Relaxed structures: K4SbTaO6

A uniaxial stress strained K4SbTaO6 along [0001]. Positive strain is tensile. Indices refer to the conventional cell of the ordered crystal (P3). The atoms and the rest of the lattice relaxed, so that the only stress is the imposed one.

K4SbTaO6 (P3), -1.5% uniaxial strain along [0001], relaxed in PBE:
{"group": "P3", "cell": {"a": 6.129, "c": 6.49}, "sites": [["K", "1a", 0, 0, 0.4693], ["K", "1b", "1/3", "2/3", 0.4302], ["K", "1b", "1/3", "2/3", 0.9334], ["K", "1c", "2/3", "1/3", 0.5434], ["O", "3d", 0.3306, 0.115, 0.8259], ["O", "3d", 0.4399, 0.3956, 0.2042], ["Sb", "1a", 0, 0, 0.977], ["Ta", "1c", "2/3", "1/3", 0.0564]]}

K4SbTaO6 (P3), -3% uniaxial strain along [0001], relaxed in PBE:
{"group": "P3", "cell": {"a": 6.132, "c": 6.391}, "sites": [["K", "1a", 0, 0, 0.4713], ["K", "1b", "1/3", "2/3", 0.4352], ["K", "1b", "1/3", "2/3", 0.9346], ["K", "1c", "2/3", "1/3", 0.5419], ["O", "3d", 0.3297, 0.1122, 0.8238], ["O", "3d", 0.4393, 0.395, 0.2044], ["Sb", "1a", 0, 0, 0.978], ["Ta", "1c", "2/3", "1/3", 0.0546]]}

K4SbTaO6 (P3), -4.5% uniaxial strain along [0001], relaxed in PBE:
{"group": "P3", "cell": {"a": 6.137, "c": 6.292}, "sites": [["K", "1a", 0, 0, 0.4726], ["K", "1b", "1/3", "2/3", 0.4399], ["K", "1b", "1/3", "2/3", 0.9361], ["K", "1c", "2/3", "1/3", 0.5409], ["O", "3d", 0.3287, 0.109, 0.8217], ["O", "3d", 0.4384, 0.3939, 0.2046], ["Sb", "1a", 0, 0, 0.9787], ["Ta", "1c", "2/3", "1/3", 0.0529]]}

K4SbTaO6 (P3), -4.5% uniaxial strain along [0001], other dimensions held, relaxed in PBE:
{"group": "P3", "cell": {"a": 6.127, "c": 6.292}, "sites": [["K", "1a", 0, 0, 0.4727], ["K", "1b", "1/3", "2/3", 0.4402], ["K", "1b", "1/3", "2/3", 0.9359], ["K", "1c", "2/3", "1/3", 0.5406], ["O", "3d", 0.329, 0.1089, 0.8217], ["O", "3d", 0.4376, 0.3932, 0.2046], ["Sb", "1a", 0, 0, 0.9791], ["Ta", "1c", "2/3", "1/3", 0.0527]]}
